Pb3STe2 (Immm)

The starting structure is a calculated one from the Alexandria database (agm005648083).

How was it computed?
We optimised the atoms and lattice with plane-wave HSE06 in VASP, keeping the symmetry. For comparison we relaxed it with r2SCAN (VASP) and the machine-learned potential PET-OMat-S.

Computing times, on virtual CPUs of a shared Intel Xeon server
Method | k-points | One run
HSE06 (VASP) | 4×4×4 | not given
r2SCAN (VASP) | 5×5×5 | not given
GLLB-SC (GPAW) | 5×5×5 | 98 s on 2 CPUs
mTASK (VASP) | 5×5×5 | not given
PET-OMat-S | n/a | under 1 s on 1 CPU
One run is the wall time to compute the 6-atom cell from scratch, at fixed geometry with those k-points, plus any analysis of its bands, orbitals and charges, which differs between methods. Semilocal runs correct the energies, forces and stresses of HSE06 (VASP) for a coarse k-mesh, and a single run's time leaves them out.

A machine-learned potential finds that this structure, once disturbed, distorts and gains at least 7 meV per atom. Spin-orbit coupling is left out of the properties listed below, though the crystal holds Pb and Te. The formation energy's elemental references include the S8 molecule. The HSE06 k-mesh is coarse, which can put its gap about 0.05 eV off.

What does the calculation predict?
Property | Method and value
Band gap (eV) | HSE06 gives 0.94, r2SCAN gives 0.80
Formation energy (eV/atom) | HSE06 gives −0.460, r2SCAN gives −0.530, PET-OMat-S gives −0.432
Volume per atom (Å³) | HSE06 gives 31.84, r2SCAN gives 32.09, PET-OMat-S gives 32.59
Bulk modulus (GPa) | PET-OMat-S gives 43

In HSE06 the gap is direct; the valence edge is mainly Te p and Pb s; the conduction edge is mainly Pb p. mTASK in the program VASP disagrees on the band gap, giving 1.51 eV. PBEsol in the program VASP disagrees on the band gap, giving 0.36 eV.

What is known of its stability?
The polar vibrations of monochalcogenides of Ge, Sn or Pb are sensitive to the pseudopotential, the basis and, with a narrow gap or none, the k-mesh. Under one functional, two programs can differ on them by tens of cm⁻¹, and even on whether the cell is stable, so a difference between methods needn't come from the functional. At 0 K, PBEsol in the program VASP finds it unstable, with imaginary vibration at the zone centre (down to 72i cm⁻¹).

Where are the atoms?
{"space_group": "Immm (No. 71)", "abc_angstrom": [4.455, 6.376, 13.452], "angles": [90, 90, 90], "sites": [["S", "2d", 0, 0.5, 0], ["Te", "4j", 0.5, 0, 0.1727], ["Pb", "2a", 0, 0, 0], ["Pb", "4i", 0, 0, 0.3503]]}